Relaxed structures: Ru2Co3Si10

In Ru2Co3Si10, every Co atom was replaced by Ni, Pd or Ir. Each began in the structure of Ru2Co3Si10, and the atoms and the lattice relaxed within its symmetry.

Ru2Co3Si10 (I4/mmm), unstable to distortion according to a learned potential, relaxed in PBE (CP2K):
{"group": "I4/mmm", "cell": {"a": 3.766, "c": 29.112}, "sites": [["Co", "2a", 0, 0, 0], ["Co", "4e", 0, 0, 0.4066], ["Ru", "4e", 0, 0, 0.1956], ["Si", "4d", 0, 0.5, 0.25], ["Si", "8g", 0, 0.5, 0.0465], ["Si", "8g", 0, 0.5, 0.1392]]}

Ru2Ir3Si10 (I4/mmm), relaxed in PBE (CP2K):
{"group": "I4/mmm", "cell": {"a": 3.97, "c": 29.499}, "sites": [["Ir", "2a", 0, 0, 0], ["Ir", "4e", 0, 0, 0.3997], ["Ru", "4e", 0, 0, 0.2003], ["Si", "4d", 0, 0.5, 0.25], ["Si", "8g", 0, 0.5, 0.05], ["Si", "8g", 0, 0.5, 0.1503]]}

Ru2Ir3Si10 (I4/mmm), held on the lattice of Ru2Co3Si10, relaxed in LDA (VASP):
{"group": "I4/mmm", "cell": {"a": 3.723, "c": 28.568}, "sites": [["Ir", "2a", 0, 0, 0], ["Ir", "4e", 0, 0, 0.399], ["Ru", "4e", 0, 0, 0.2008], ["Si", "4d", 0, 0.5, 0.25], ["Si", "8g", 0, 0.5, 0.0505], ["Si", "8g", 0, 0.5, 0.1515]]}
